Trigonal HgCaOSe from first principles

This crystal was derived from HgZnOS (P3m1; itself made from ZnO by substitution) by replacing S by Se, then replacing Zn by Ca.

How was it computed?
VASP relaxed the cell in PBEsol, with PBE PAW potentials (O, Ca_sv, Se, Hg), a 520 eV cutoff, Gaussian smearing of 0.1 eV. A copy was also relaxed with the machine-learned potential MACE-MPA-0.

Computing times, on virtual CPUs of a shared server
Method | k-points | One run
PBEsol (VASP) | 11×11×5 | 72 s on 1 CPU
MACE-MPA-0 | n/a | under 1 s on 1 CPU
One run is the wall time to compute the 4-atom cell from scratch, at fixed geometry with those k-points, plus any analysis of its bands, orbitals and charges, which differs between methods.

Spin-orbit coupling is left out of the properties listed below, though the crystal holds Hg.

What does the calculation predict?
Property | PBEsol | MACE-MPA-0
Band gap (eV) | 0.22 | n/a
Formation energy (eV/atom) | −1.375 | n/a
Volume per atom (Å³) | 23.13 | 24.38
Bulk modulus (GPa) | n/a | 51

The PBEsol gap is so narrow that the bands may be crossed or inverted.

What is known of its stability?
At 0 K, MACE-MPA-0 finds a vibration that is very soft or unstable.

Where are the atoms?
The crystal is trigonal (P3m1). Its primitive cell in extended XYZ format, in Å:
4
Lattice="4.045 0 0 -2.0225 3.5031 0 0 0 6.5307" pbc="T T T"
O 0 0 5.864
Se 2.022 1.168 2.488
Ca 2.022 1.168 6.07
Hg 0 0 3.607

Ca has 3 O at 2.34 and 1 Se at 2.95 Å; Hg has 1 O at 2.26 and 3 Se at 2.59 Å.